Relaxed structures: KNbO3

In KNbO3, one Nb atom in 7 was replaced by Ti, Zr or Ru. All runs used one cell of 35 atoms, in which the atoms and the lattice relaxed.

Ti substituting for Nb in KNbO3 (R3m), 1 in 7, spin-polarized, relaxed in r2SCAN (VASP):
{"group": "R3", "cell": {"a": 14.981, "c": 6.951}, "sites": [["K", "3a", 0, 0, 0.5046], ["K", "9b", 0.0472, 0.8099, 0.1723], ["K", "9b", 0.1432, 0.4292, 0.5064], ["Nb", "9b", 0.0464, 0.8106, 0.6668], ["Nb", "9b", 0.1439, 0.4313, 0.9914], ["O", "9b", 0.0233, 0.9057, 0.8502], ["O", "9b", 0.0245, 0.405, 0.8526], ["O", "9b", 0.0714, 0.7153, 0.5201], ["O", "9b", 0.0718, 0.2139, 0.519], ["O", "9b", 0.1198, 0.0242, 0.1827], ["O", "9b", 0.1666, 0.3335, 0.8528], ["O", "9b", 0.19, 0.7376, 0.1858], ["Ti", "3a", 0, 0, 0.9896]]}

Zr substituting for Nb in KNbO3 (R3m), 1 in 7, spin-polarized, relaxed in r2SCAN (VASP):
{"group": "R3", "cell": {"a": 15.101, "c": 7.002}, "sites": [["K", "3a", 0, 0, 0.4921], ["K", "9b", 0.0482, 0.2382, 0.1612], ["K", "9b", 0.1415, 0.7137, 0.4943], ["Nb", "9b", 0.0477, 0.2395, 0.6712], ["Nb", "9b", 0.1436, 0.7122, 0.0026], ["O", "9b", 0.0017, 0.4993, 0.4819], ["O", "9b", 0.023, 0.6198, 0.8165], ["O", "9b", 0.0233, 0.1221, 0.8097], ["O", "9b", 0.0704, 0.3567, 0.4789], ["O", "9b", 0.0717, 0.8561, 0.4832], ["O", "9b", 0.1243, 0.0997, 0.1567], ["O", "9b", 0.1908, 0.4505, 0.1491], ["Zr", "3a", 0, 0, 0.9972]]}

Zr substituting for Nb in KNbO3 (R3m), 1 in 7, spin-polarized, relaxed in PBE (VASP):
{"group": "R3", "cell": {"a": 15.236, "c": 7.07}, "sites": [["K", "3a", 0, 0, 0.5065], ["K", "9b", 0.0469, 0.808, 0.1708], ["K", "9b", 0.1434, 0.4285, 0.5042], ["Nb", "9b", 0.0453, 0.8103, 0.6612], ["Nb", "9b", 0.1414, 0.4272, 0.9929], ["O", "9b", 0.0236, 0.4037, 0.8556], ["O", "9b", 0.0244, 0.9003, 0.8444], ["O", "9b", 0.0698, 0.7142, 0.5193], ["O", "9b", 0.0742, 0.216, 0.519], ["O", "9b", 0.1223, 0.0233, 0.1909], ["O", "9b", 0.1656, 0.3354, 0.8533], ["O", "9b", 0.1894, 0.7381, 0.1846], ["Zr", "3a", 0, 0, 0.9998]]}

Ru substituting for Nb in KNbO3 (R3m), 1 in 7, spin-polarized, relaxed in r2SCAN (VASP):
{"group": "R3", "cell": {"a": 14.955, "c": 6.939}, "sites": [["K", "3a", 0, 0, 0.5097], ["K", "9b", 0.0473, 0.8101, 0.1715], ["K", "9b", 0.1442, 0.4302, 0.506], ["Nb", "9b", 0.0473, 0.8103, 0.6628], ["Nb", "9b", 0.1431, 0.4295, 0.9928], ["O", "9b", 0.0231, 0.907, 0.8531], ["O", "9b", 0.0242, 0.4047, 0.8504], ["O", "9b", 0.0714, 0.7158, 0.5205], ["O", "9b", 0.0718, 0.2139, 0.5181], ["O", "9b", 0.1191, 0.0238, 0.1807], ["O", "9b", 0.1665, 0.3334, 0.853], ["O", "9b", 0.1905, 0.7377, 0.1853], ["Ru", "3a", 0, 0, 0.0024]]}

Ru substituting for Nb in KNbO3 (R3m), 1 in 7, spin-polarized, relaxed in PBE (VASP):
{"group": "R3", "cell": {"a": 15.091, "c": 7.006}, "sites": [["K", "3a", 0, 0, 0.4907], ["K", "9b", 0.0473, 0.2364, 0.1617], ["K", "9b", 0.1433, 0.714, 0.4963], ["Nb", "9b", 0.047, 0.2372, 0.676], ["Nb", "9b", 0.1437, 0.714, 0.0061], ["O", "9b", 0.0004, 0.4998, 0.4793], ["O", "9b", 0.0217, 0.617, 0.8117], ["O", "9b", 0.0239, 0.1195, 0.8186], ["O", "9b", 0.0706, 0.8569, 0.4804], ["O", "9b", 0.0715, 0.358, 0.4819], ["O", "9b", 0.1158, 0.0928, 0.146], ["O", "9b", 0.1915, 0.4528, 0.1476], ["Ru", "3a", 0, 0, 0.9982]]}
